Relaxed structures: Na2MnSnSe4

One point defect at a time was put into Na2MnSnSe4: Na vacancy (site 1 of 2); Na vacancy (site 2 of 2); Sn vacancy. The perfect cell has 32 atoms. Its lattice was held, and the atoms relaxed.

Na2MnSnSe4 (I-4), spin-polarized, relaxed in r2SCAN:
{"group": "I-4", "cell": {"a": 6.768, "c": 10.191}, "sites": [["Mn", "2b", 0, 0, 0.5], ["Na", "2a", 0, 0, 0], ["Na", "2d", 0, 0.5, 0.75], ["Se", "8g", 0.2046, 0.2566, 0.3824], ["Sn", "2c", 0, 0.5, 0.25]]}

A neutral Na vacancy (site 1 of 2) in Na2MnSnSe4 (I-4), 32-atom cell, spin-polarized, relaxed in r2SCAN:
{"group": "I-4", "cell": {"a": 9.572, "c": 20.382}, "sites": [["Mn", "4e", 0, 0, 0.2554], ["Mn", "4f", 0, 0.5, 0.5042], ["Na", "2b", 0, 0, 0.5], ["Na", "2c", 0, 0.5, 0.25], ["Na", "2d", 0, 0.5, 0.75], ["Na", "8g", 0.2209, 0.7634, 0.1017], ["Se", "8g", 0.0171, 0.2306, 0.6812], ["Se", "8g", 0.0283, 0.7264, 0.4453], ["Se", "8g", 0.0301, 0.2258, 0.1903], ["Se", "8g", 0.0389, 0.7426, 0.9578], ["Sn", "8g", 0.2456, 0.749, 0.8792]]}

A neutral Na vacancy (site 1 of 2) in Na2MnSnSe4 (I-4), 32-atom cell, spin-polarized, relaxed in PBEsol:
{"group": "I-4", "cell": {"a": 9.649, "c": 19.315}, "sites": [["Mn", "4e", 0, 0, 0.244], ["Mn", "4f", 0, 0.5, 0.0044], ["Na", "2a", 0, 0, 0], ["Na", "2c", 0, 0.5, 0.25], ["Na", "2d", 0, 0.5, 0.75], ["Na", "8g", 0.2235, 0.7634, 0.6029], ["Se", "8g", 0.0179, 0.2273, 0.1831], ["Se", "8g", 0.0284, 0.7231, 0.948], ["Se", "8g", 0.0301, 0.223, 0.6938], ["Se", "8g", 0.0373, 0.7391, 0.4618], ["Sn", "8g", 0.2448, 0.7499, 0.3794]]}

A neutral Na vacancy (site 2 of 2) in Na2MnSnSe4 (I-4), 32-atom cell, spin-polarized, relaxed in r2SCAN:
31
Lattice="-6.7681 6.7681 0 6.7681 6.7681 0 0 6.7681 -10.191" pbc="T T T"
Mn -3.357 10.119 -10.176
Mn 3.357 10.185 -10.176
Na 6.635 13.5 -10.02
Na 0.133 13.573 -10.02
Se -5.11 11.503 -9.016
Se -1.658 15.569 -9.016
Se -1.743 8.764 -8.851
Se 1.743 11.541 -8.851
Sn 0 10.152 -7.659
Na -3.384 13.536 -7.637
Sn 0 16.92 -7.616
Se 5.381 11.893 -6.408
Se 1.387 15.179 -6.408
Se 1.351 8.491 -6.254
Se -1.351 11.813 -6.254
Na -3.34 10.017 -5.277
Na 3.34 10.287 -5.277
Mn -0.031 6.744 -5.106
Mn 0.031 13.561 -5.106
Se 1.759 5.348 -4.021
Se 5.009 8.188 -4.021
Se -1.715 8.122 -3.83
Se 1.715 12.182 -3.83
Na 0 3.384 -2.558
Sn 3.384 6.768 -2.643
Na 0 10.152 -2.551
Sn -3.384 6.768 -2.465
Se 2.032 8.435 -1.279
Se -2.032 11.87 -1.279
Se -1.964 5.141 -1.097
Se -4.804 8.395 -1.097

A neutral Na vacancy (site 2 of 2) in Na2MnSnSe4 (I-4), 32-atom cell, spin-polarized, relaxed in PBEsol:
31
Lattice="-6.8227 6.8227 0 6.8227 6.8227 0 0 6.8227 -9.6575" pbc="T T T"
Na -0.244 6.743 -9.162
Na 0.244 13.725 -9.162
Se -5.103 11.554 -8.633
Se -1.72 15.737 -8.633
Se -1.868 8.904 -8.315
Se 1.868 11.564 -8.315
Sn 0 17.057 -7.261
Sn 0 10.234 -7.213
Na -3.411 13.645 -7.234
Se 5.495 12.104 -6.154
Se 1.328 15.187 -6.154
Se 1.321 8.516 -5.836
Se -1.321 11.953 -5.836
Na -3.328 9.985 -5.342
Na 3.328 10.483 -5.342
Mn -0.017 6.775 -4.758
Mn 0.017 13.693 -4.758
Se 1.804 5.369 -3.924
Se 5.019 8.277 -3.924
Se -1.729 8.173 -3.684
Se 1.729 12.296 -3.684
Sn 3.411 6.823 -2.53
Na 0 3.411 -2.423
Na 0 10.234 -2.419
Sn -3.411 6.823 -2.306
Se 2.063 8.505 -1.154
Se -2.063 11.963 -1.154
Se -1.957 5.213 -0.918
Se -4.865 8.433 -0.918
Mn 3.362 3.43 -0.065
Mn 3.461 10.215 -0.065

A neutral Sn vacancy in Na2MnSnSe4 (I-4), 32-atom cell, spin-polarized, relaxed in r2SCAN:
31
Lattice="-6.7681 6.7681 0 6.7681 6.7681 0 0 6.7681 -10.191" pbc="T T T"
Na 0.604 7.662 -9.076
Se -1.812 9.165 -9.065
Se 1.812 11.14 -9.065
Se -5.218 11.6 -9.069
Na -0.604 12.643 -9.076
Se -1.55 15.473 -9.069
Na 3.384 13.536 -8.807
Sn 0 16.92 -7.644
Na -3.384 13.536 -6.481
Se 0.988 8.34 -6.221
Na -2.492 9.549 -6.211
Na 2.492 10.756 -6.211
Se 5.321 11.703 -6.218
Se -0.988 11.964 -6.221
Se 1.447 15.369 -6.218
Mn 0.003 6.573 -5.043
Mn -0.003 13.731 -5.043
Se 1.902 5.318 -4.085
Se 4.866 8.218 -4.085
Se -1.624 8.058 -3.872
Se 1.624 12.246 -3.872
Na 0 3.384 -2.65
Sn -3.384 6.768 -2.548
Sn 3.384 6.768 -2.548
Na 0 10.152 -2.444
Se -2.094 5.009 -1.223
Se -4.674 8.528 -1.223
Se 1.934 8.25 -1.01
Se -1.934 12.054 -1.01
Mn 3.189 10.149 -0.052
Mn -3.189 10.155 -0.052

A neutral Sn vacancy in Na2MnSnSe4 (I-4), 32-atom cell, spin-polarized, relaxed in PBEsol:
31
Lattice="-6.8227 6.8227 0 6.8227 6.8227 0 0 6.8227 -9.6575" pbc="T T T"
Se -1.784 9.169 -8.79
Se 1.784 11.299 -8.79
Se -5.144 11.617 -8.594
Se -1.679 15.674 -8.594
Na 0.464 7.481 -8.452
Na -0.464 12.987 -8.452
Na 3.411 13.645 -8.335
Sn 0 17.057 -7.243
Na -3.411 13.645 -6.151
Na -2.753 9.77 -6.035
Na 2.753 10.698 -6.035
Se 5.44 11.913 -5.892
Se 1.383 15.378 -5.892
Se 1.065 8.451 -5.696
Se -1.065 12.018 -5.696
Mn 0.057 6.64 -4.712
Mn -0.057 13.828 -4.712
Se 1.872 5.311 -3.863
Se 4.95 8.334 -3.863
Se -1.696 8.087 -3.844
Se 1.696 12.382 -3.844
Na 0 10.234 -2.767
Sn -3.411 6.823 -2.414
Sn 3.411 6.823 -2.414
Na 0 3.411 -2.063
Se -2.147 5.107 -0.985
Se 1.9 8.362 -0.967
Se -4.675 8.539 -0.985
Se -1.9 12.106 -0.967
Mn 3.229 10.177 -0.117
Mn -3.229 10.291 -0.117
